Monoclinic Ge3Sc2Se3Te3 from first principles

This crystal was derived from Ge3Sb2Se3Te3 (C2/m; itself made from Ge3Sb2Te6 by substitution) by replacing Sb by Sc.

How was it computed?
We optimised the atoms and lattice with plane-wave PBE, keeping the symmetry. We then ran r2SCAN on the result. For comparison we relaxed it with the machine-learned potential SevenNet-0.

Computing times, on virtual CPUs of a shared Intel Xeon (Granite Rapids) server
Method | k-points | One run
PBE | 6×6×4 | 2.4 min on 2 CPUs
r2SCAN | 6×6×4 | 2.1 min on 2 CPUs
SevenNet-0 | n/a | under 1 s on 1 CPU
One run is the wall time to compute the 11-atom cell from scratch, at fixed geometry with those k-points, plus any analysis of its bands, orbitals and charges, which differs between methods.

A machine-learned potential finds that this structure, once disturbed, distorts and gains at least 8 meV per atom. Spin-orbit coupling is left out of the properties listed below, though the crystal holds Te.

What does the calculation predict?
Property | PBE | SevenNet-0 | r2SCAN
Band gap (eV) | 0.27 | n/a | 0.46
Formation energy (eV/atom) | −0.644 | −0.664 | n/a
Volume per atom (Å³) | 26.25 | 26.70 | n/a
Harmonic-mean electron mass (m_e) | n/a | n/a | 0.638

What is known of its stability?
At 0 K, SevenNet-0 finds it unstable, with imaginary vibration at the zone centre (down to 105i cm⁻¹).

Where are the atoms?
{"space_group": "C2/m (No. 12)", "abc_angstrom": [12.774, 5.787, 8.143], "angles": [90, 106.4, 90], "sites": [["Ge", "4i", 0.3258, 0, 0.6627], ["Ge", "2c", 0, 0, 0.5], ["Se", "4i", 0.1792, 0, 0.3435], ["Se", "2d", 0, 0.5, 0.5], ["Sc", "4i", 0.341, 0, 0.1854], ["Te", "4i", 0.836, 0, 0.1542], ["Te", "2b", 0, 0.5, 0]]}

Sc has 2 Se at 2.73 to 2.78 and 4 Te at 2.85 to 3.04 Å; Ge has 4 Se at 2.74 to 2.92 and 2 Te at 2.87 to 3.01 Å.